Relaxed structures: Hf3W3C5

In Hf3W3C5, every Hf atom was replaced by Zr or Ta. Each began in the structure of Hf3W3C5, and the atoms and the lattice relaxed within its symmetry.

Zr3W3C5 (Cm), relaxed in PBEsol:
{"group": "Cm", "cell": {"a": 5.476, "b": 9.478, "c": 5.509, "beta": 109.52}, "sites": [["C", "2a", 0.0114, 0.5, 0.5186], ["C", "4b", 0.0031, 0.1662, 0.5171], ["C", "4b", 0.4949, 0.1647, 0.983], ["W", "2a", 0.2734, 0, 0.7374], ["W", "4b", 0.2335, 0.3205, 0.7407], ["Zr", "2a", 0.2459, 0.5, 0.2662], ["Zr", "4b", 0.2531, 0.1716, 0.248]]}

Ta3W3C5 (Cm), held on the lattice of Hf3W3C5, relaxed in r2SCAN:
{"group": "Cm", "cell": {"a": 5.475, "b": 9.467, "c": 5.495, "beta": 109.58}, "sites": [["C", "2a", 0.4941, 0, 0.4965], ["C", "4b", 0.0008, 0.1628, 0.4932], ["C", "4b", 0.0013, 0.3342, 0.0003], ["Ta", "2a", 0.2651, 0, 0.737], ["Ta", "4b", 0.2415, 0.3248, 0.7425], ["W", "2a", 0.2307, 0.5, 0.2693], ["W", "4b", 0.2614, 0.1764, 0.2625]]}

Ta3W3C5 (Cm), held on the lattice of Hf3W3C5, relaxed in PBEsol:
{"group": "Cm", "cell": {"a": 5.438, "b": 9.409, "c": 5.463, "beta": 109.53}, "sites": [["C", "2a", 0.0054, 0.5, 0.504], ["C", "4b", 0.4985, 0.1658, 0.9985], ["C", "4b", 0.4995, 0.3369, 0.5067], ["Ta", "2a", 0.2358, 0.5, 0.2616], ["Ta", "4b", 0.2584, 0.1747, 0.2569], ["W", "2a", 0.2676, 0, 0.7324], ["W", "4b", 0.2392, 0.3243, 0.7389]]}
